Relaxed structures: NbP

Biaxial strain was applied to NbP in the (001) plane. Positive strain is tensile. The atoms and the rest of the lattice relaxed, so that the only stress is the imposed one.

NbP (I41md), -2% biaxial strain in the (001) plane, relaxed in PBEsol (VASP):
{"group": "I4_1md", "cell": {"a": 3.253, "c": 11.523}, "sites": [["Nb", "4a", 0, 0, 0.5009], ["P", "4a", 0, 0, 0.9165]]}

NbP (I41md), -1% biaxial strain in the (001) plane, relaxed in PBEsol (VASP):
{"group": "I4_1md", "cell": {"a": 3.286, "c": 11.4}, "sites": [["Nb", "4a", 0, 0, 0.5003], ["P", "4a", 0, 0, 0.917]]}

NbP (I41md), +1% biaxial strain in the (001) plane, relaxed in PBEsol (VASP):
{"group": "I4_1md", "cell": {"a": 3.352, "c": 11.19}, "sites": [["Nb", "4a", 0, 0, 0.4993], ["P", "4a", 0, 0, 0.918]]}

NbP (I41md), +2% biaxial strain in the (001) plane, relaxed in PBEsol (VASP):
{"group": "I4_1md", "cell": {"a": 3.385, "c": 11.091}, "sites": [["Nb", "4a", 0, 0, 0.499], ["P", "4a", 0, 0, 0.9184]]}

NbP (I41md), +2% biaxial strain in the (001) plane, other dimensions held, relaxed in PBEsol (VASP):
{"group": "I4_1md", "cell": {"a": 3.385, "c": 11.283}, "sites": [["Nb", "4a", 0, 0, 0.4994], ["P", "4a", 0, 0, 0.918]]}
